Relaxed structures: InAl4PSb4

In InAl4PSb4, every Al atom was replaced by B or Ga. Each began in the structure of InAl4PSb4, and the atoms and the lattice relaxed within its symmetry.

InAl4PSb4 (I-4), relaxed in optB86b-vdW (VASP):
{"group": "I-4", "cell": {"a": 9.658, "c": 6.122}, "sites": [["Al", "8g", 0.0921, 0.6831, 0.476], ["In", "2a", 0, 0, 0], ["P", "2c", 0, 0.5, 0.25], ["Sb", "8g", 0.1065, 0.214, 0.736]]}

InAl4PSb4 (I-4), relaxed in BEEF-vdW (VASP):
{"group": "I-4", "cell": {"a": 9.74, "c": 6.175}, "sites": [["Al", "8g", 0.0917, 0.6825, 0.4759], ["In", "2a", 0, 0, 0], ["P", "2c", 0, 0.5, 0.25], ["Sb", "8g", 0.1071, 0.2146, 0.7352]]}

InB4PSb4 (I-4), relaxed in BEEF-vdW (VASP):
{"group": "I-4", "cell": {"a": 8.506, "c": 5.409}, "sites": [["B", "8g", 0.0899, 0.6702, 0.4706], ["In", "2a", 0, 0, 0], ["P", "2c", 0, 0.5, 0.25], ["Sb", "8g", 0.1167, 0.233, 0.7073]]}

InGa4PSb4 (I-4), relaxed in optB86b-vdW (VASP):
{"group": "I-4", "cell": {"a": 9.625, "c": 6.106}, "sites": [["Ga", "8g", 0.0929, 0.6829, 0.476], ["In", "2a", 0, 0, 0], ["P", "2c", 0, 0.5, 0.25], ["Sb", "8g", 0.1059, 0.2142, 0.735]]}

InGa4PSb4 (I-4), relaxed in BEEF-vdW (VASP):
{"group": "I-4", "cell": {"a": 9.769, "c": 6.194}, "sites": [["Ga", "8g", 0.0921, 0.6829, 0.4763], ["In", "2a", 0, 0, 0], ["P", "2c", 0, 0.5, 0.25], ["Sb", "8g", 0.1063, 0.2141, 0.7358]]}

InGa4PSb4 (I-4), held on the lattice of InAl4PSb4, relaxed in BEEF-vdW (VASP):
{"group": "I-4", "cell": {"a": 9.74, "c": 6.175}, "sites": [["Ga", "8g", 0.0921, 0.6829, 0.4761], ["In", "2a", 0, 0, 0], ["P", "2c", 0, 0.5, 0.25], ["Sb", "8g", 0.1063, 0.2142, 0.7357]]}
